Relaxed structures: TiV2MoO6

Biaxial strain was applied to TiV2MoO6 in the (11-20) plane. Positive strain is tensile. The atoms and the rest of the lattice relaxed, so that the only stress is the imposed one.

TiV2MoO6 (R3), spin-polarized, relaxed in r2SCAN (doubtful):
{"group": "R3", "cell": {"a": 5.023, "c": 14.308}, "sites": [["Mo", "3a", 0, 0, 0.5094], ["O", "9b", 0.0037, 0.3419, 0.271], ["O", "9b", 0.0301, 0.6721, 0.7663], ["Ti", "3a", 0, 0, 0.0038], ["V", "3a", 0, 0, 0.1949], ["V", "3a", 0, 0, 0.6955]]}

TiV2MoO6 (R3), -2.4% biaxial strain in the (11-20) plane, spin-polarized, relaxed in r2SCAN (doubtful):
10
Lattice="-4.115 2.5415 2.542 -0.9543 5.3623 -0.0396 -4.1631 2.5672 -2.6526" pbc="T T T"
O -3.693 4.146 -1.72
O -4.192 6.899 -1.107
O -6.398 4.965 -0.938
V -2.822 3.156 -0.057
Ti -8.212 5.105 -0.112
Mo -4.555 5.133 -0.061
V -7.394 8.445 -0.147
O -4.656 3.204 0.841
O -2.61 5.05 0.751
O -5.149 5.963 1.766

TiV2MoO6 (R3), -2.4% biaxial strain in the (11-20) plane, spin-polarized, relaxed in PBEsol:
10
Lattice="-4.1782 2.6814 2.4792 -1.1292 5.3921 -0.0339 -4.1985 2.7084 -2.5431" pbc="T T T"
O -3.747 4.313 -1.674
O -6.47 5.176 -0.969
O -4.375 7.018 -1.008
V -7.612 8.769 -0.105
Ti -9.399 10.702 -0.081
V -2.957 3.318 -0.045
Mo -4.687 5.215 -0.026
O -2.771 5.154 0.81
O -4.78 3.362 0.872
O -5.339 6.107 1.691

TiV2MoO6 (R3), -1.2% biaxial strain in the (11-20) plane, spin-polarized, relaxed in r2SCAN (doubtful):
10
Lattice="-4.1714 2.5764 2.5178 -0.966 5.4282 -0.0291 -4.2086 2.5949 -2.6013" pbc="T T T"
O -3.742 4.185 -1.694
O -4.236 6.987 -1.053
O -6.477 5.017 -0.882
Ti -8.318 5.158 -0.084
V -7.499 8.544 -0.11
V -2.846 3.203 -0.044
Mo -4.604 5.2 -0.048
O -2.642 5.107 0.747
O -4.71 3.254 0.823
O -5.219 6.051 1.757

TiV2MoO6 (R3), -1.2% biaxial strain in the (11-20) plane, spin-polarized, relaxed in PBEsol:
10
Lattice="-4.2316 2.7235 2.4413 -1.1433 5.4582 -0.0139 -4.2484 2.7323 -2.4794" pbc="T T T"
O -3.809 4.338 -1.633
O -6.546 5.233 -0.898
O -4.409 7.121 -0.934
V -7.745 8.85 -0.054
V -2.984 3.37 -0.022
Mo -4.716 5.3 -0.015
Ti -9.518 10.82 -0.045
O -4.838 3.41 0.828
O -2.797 5.222 0.802
O -5.418 6.194 1.686

TiV2MoO6 (R3), +1.2% biaxial strain in the (11-20) plane, spin-polarized, relaxed in r2SCAN (doubtful):
10
Lattice="-4.2983 2.6524 2.4925 -0.9893 5.5602 0.013 -4.285 2.6449 -2.4597" pbc="T T T"
O -3.802 4.276 -1.613
O -4.306 7.143 -0.917
O -6.627 5.084 -0.741
V -2.908 3.31 0.015
Mo -4.691 5.327 0.02
V -7.716 8.743 0.04
Ti -9.541 10.806 0.055
O -4.858 3.362 0.831
O -2.7 5.255 0.797
O -5.352 6.242 1.765

TiV2MoO6 (R3), +1.2% biaxial strain in the (11-20) plane, spin-polarized, relaxed in PBEsol:
10
Lattice="-4.3511 2.7956 2.3892 -1.1709 5.591 0.007 -4.3347 2.7932 -2.3583" pbc="T T T"
O -3.9 4.423 -1.563
O -6.706 5.344 -0.756
O -4.479 7.305 -0.813
V -3.048 3.465 0.013
Mo -4.787 5.458 0.015
V -7.993 9.024 0.035
Ti -9.763 11.054 0.038
O -4.947 3.521 0.781
O -2.856 5.352 0.781
O -5.578 6.369 1.678

TiV2MoO6 (R3), +2.4% biaxial strain in the (11-20) plane, spin-polarized, relaxed in r2SCAN (doubtful):
10
Lattice="-4.3556 2.6886 2.477 -1.001 5.6264 0.0283 -4.3292 2.6722 -2.4098" pbc="T T T"
Ti -5.306 8.238 -2.36
O -3.848 4.319 -1.581
O -4.356 7.228 -0.86
O -6.704 5.131 -0.695
V -2.935 3.352 0.032
Mo -4.742 5.391 0.043
V -7.812 8.854 0.08
O -4.909 3.411 0.826
O -2.732 5.314 0.791
O -5.421 6.332 1.772

TiV2MoO6 (R3), +2.4% biaxial strain in the (11-20) plane, spin-polarized, relaxed in PBEsol:
10
Lattice="-4.4145 2.8284 2.3748 -1.1848 5.6575 0.0117 -4.3743 2.8271 -2.3035" pbc="T T T"
O -3.939 4.477 -1.53
O -4.523 7.39 -0.768
O -6.787 5.396 -0.692
V -3.078 3.508 0.029
Mo -4.828 5.533 0.039
V -8.11 9.118 0.065
Ti -9.888 11.177 0.081
O -5.002 3.581 0.776
O -2.887 5.412 0.775
O -5.658 6.454 1.68

TiV2MoO6 (R3), +2.4% biaxial strain in the (11-20) plane, other dimensions held, spin-polarized, relaxed in r2SCAN (doubtful):
10
Lattice="-4.343 2.6805 2.5117 -1.0016 5.6266 0 -4.343 2.6805 -2.5117" pbc="T T T"
O -3.859 4.321 -1.64
O -4.368 7.223 -0.972
O -6.71 5.14 -0.771
V -2.934 3.334 0.001
Mo -4.753 5.393 -0.002
V -7.808 8.852 0.004
Ti -9.662 10.946 0.005
O -4.904 3.414 0.837
O -2.737 5.315 0.774
O -5.396 6.323 1.765

TiV2MoO6 (R3), +2.4% biaxial strain in the (11-20) plane, other dimensions held, spin-polarized, relaxed in PBEsol (doubtful):
10
Lattice="-4.3949 2.828 2.4125 -1.1853 5.6578 0 -4.3949 2.828 -2.4125" pbc="T T T"
O -3.954 4.469 -1.585
O -4.552 7.392 -0.863
O -6.794 5.407 -0.788
V -3.077 3.494 0.002
Mo -4.848 5.522 -0.005
V -8.084 9.134 0.006
Ti -9.884 11.199 -0.002
O -4.991 3.573 0.781
O -2.899 5.403 0.769
O -5.625 6.458 1.685
